Relaxed structures: ScCuS2

In ScCuS2, every Sc atom was replaced by Sb or Lu. Each began in the structure of ScCuS2, and the atoms and the lattice relaxed within its symmetry.

ScCuS2 (P3m1), relaxed in PBEsol (VASP):
{"group": "P3m1", "cell": {"a": 3.702, "c": 5.917}, "sites": [["Cu", "1b", "1/3", "2/3", 0.397], ["S", "1b", "1/3", "2/3", 0.7767], ["S", "1c", "2/3", "1/3", 0.2647], ["Sc", "1a", 0, 0, 0.0044]]}

ScCuS2 (P3m1), relaxed in revPBE (GPAW):
{"group": "P3m1", "cell": {"a": 3.785, "c": 6.089}, "sites": [["Cu", "1b", "1/3", "2/3", 0.4025], ["S", "1b", "1/3", "2/3", 0.7813], ["S", "1c", "2/3", "1/3", 0.2575], ["Sc", "1a", 0, 0, 0.0016]]}

ScCuS2 (P3m1), relaxed in PBE (CP2K):
{"group": "P3m1", "cell": {"a": 3.75, "c": 6.032}, "sites": [["Cu", "1b", "1/3", "2/3", 0.4016], ["S", "1b", "1/3", "2/3", 0.7802], ["S", "1c", "2/3", "1/3", 0.2588], ["Sc", "1a", 0, 0, 0.0022]]}

SbCuS2 (P3m1), relaxed in PBEsol (VASP):
{"group": "P3m1", "cell": {"a": 3.855, "c": 6.214}, "sites": [["Cu", "1b", "1/3", "2/3", 0.3972], ["S", "1b", "1/3", "2/3", 0.7605], ["S", "1c", "2/3", "1/3", 0.2885], ["Sb", "1a", 0, 0, 0.9966]]}

SbCuS2 (P3m1), relaxed in revPBE (GPAW):
{"group": "P3m1", "cell": {"a": 3.949, "c": 6.377}, "sites": [["Cu", "1b", "1/3", "2/3", 0.4006], ["S", "1b", "1/3", "2/3", 0.7656], ["S", "1c", "2/3", "1/3", 0.2817], ["Sb", "1a", 0, 0, 0.9949]]}

SbCuS2 (P3m1), relaxed in r2SCAN (GPAW):
{"group": "P3m1", "cell": {"a": 3.886, "c": 6.306}, "sites": [["Cu", "1b", "1/3", "2/3", 0.4024], ["S", "1b", "1/3", "2/3", 0.7628], ["S", "1c", "2/3", "1/3", 0.2833], ["Sb", "1a", 0, 0, 0.9942]]}

SbCuS2 (P3m1), relaxed in PBE (CP2K):
{"group": "P3m1", "cell": {"a": 3.936, "c": 6.364}, "sites": [["Cu", "1b", "1/3", "2/3", 0.3993], ["S", "1b", "1/3", "2/3", 0.7616], ["S", "1c", "2/3", "1/3", 0.2875], ["Sb", "1a", 0, 0, 0.9945]]}

LuCuS2 (P3m1), relaxed in PBEsol (VASP):
{"group": "P3m1", "cell": {"a": 3.803, "c": 5.997}, "sites": [["Cu", "1b", "1/3", "2/3", 0.3926], ["Lu", "1a", 0, 0, 0.0051], ["S", "1b", "1/3", "2/3", 0.7708], ["S", "1c", "2/3", "1/3", 0.2743]]}

LuCuS2 (P3m1), relaxed in revPBE (GPAW):
{"group": "P3m1", "cell": {"a": 3.904, "c": 6.17}, "sites": [["Cu", "1b", "1/3", "2/3", 0.3974], ["Lu", "1a", 0, 0, 0.0022], ["S", "1b", "1/3", "2/3", 0.7755], ["S", "1c", "2/3", "1/3", 0.2676]]}

LuCuS2 (P3m1), relaxed in r2SCAN (GPAW):
{"group": "P3m1", "cell": {"a": 3.841, "c": 6.076}, "sites": [["Cu", "1b", "1/3", "2/3", 0.3971], ["Lu", "1a", 0, 0, 0.0031], ["S", "1b", "1/3", "2/3", 0.7733], ["S", "1c", "2/3", "1/3", 0.2693]]}

LuCuS2 (P3m1), held on the lattice of ScCuS2, relaxed in PBEsol (VASP):
{"group": "P3m1", "cell": {"a": 3.702, "c": 5.917}, "sites": [["Cu", "1b", "1/3", "2/3", 0.3926], ["Lu", "1a", 0, 0, 0.0065], ["S", "1b", "1/3", "2/3", 0.767], ["S", "1c", "2/3", "1/3", 0.2767]]}

LuCuS2 (P3m1), held on the lattice of ScCuS2, relaxed in revPBE (GPAW):
{"group": "P3m1", "cell": {"a": 3.785, "c": 6.09}, "sites": [["Cu", "1b", "1/3", "2/3", 0.3972], ["Lu", "1a", 0, 0, 0.0038], ["S", "1b", "1/3", "2/3", 0.7708], ["S", "1c", "2/3", "1/3", 0.271]]}

LuCuS2 (P3m1), held on the lattice of ScCuS2, relaxed in r2SCAN (GPAW):
{"group": "P3m1", "cell": {"a": 3.737, "c": 6.011}, "sites": [["Cu", "1b", "1/3", "2/3", 0.397], ["Lu", "1a", 0, 0, 0.0044], ["S", "1b", "1/3", "2/3", 0.7691], ["S", "1c", "2/3", "1/3", 0.2723]]}
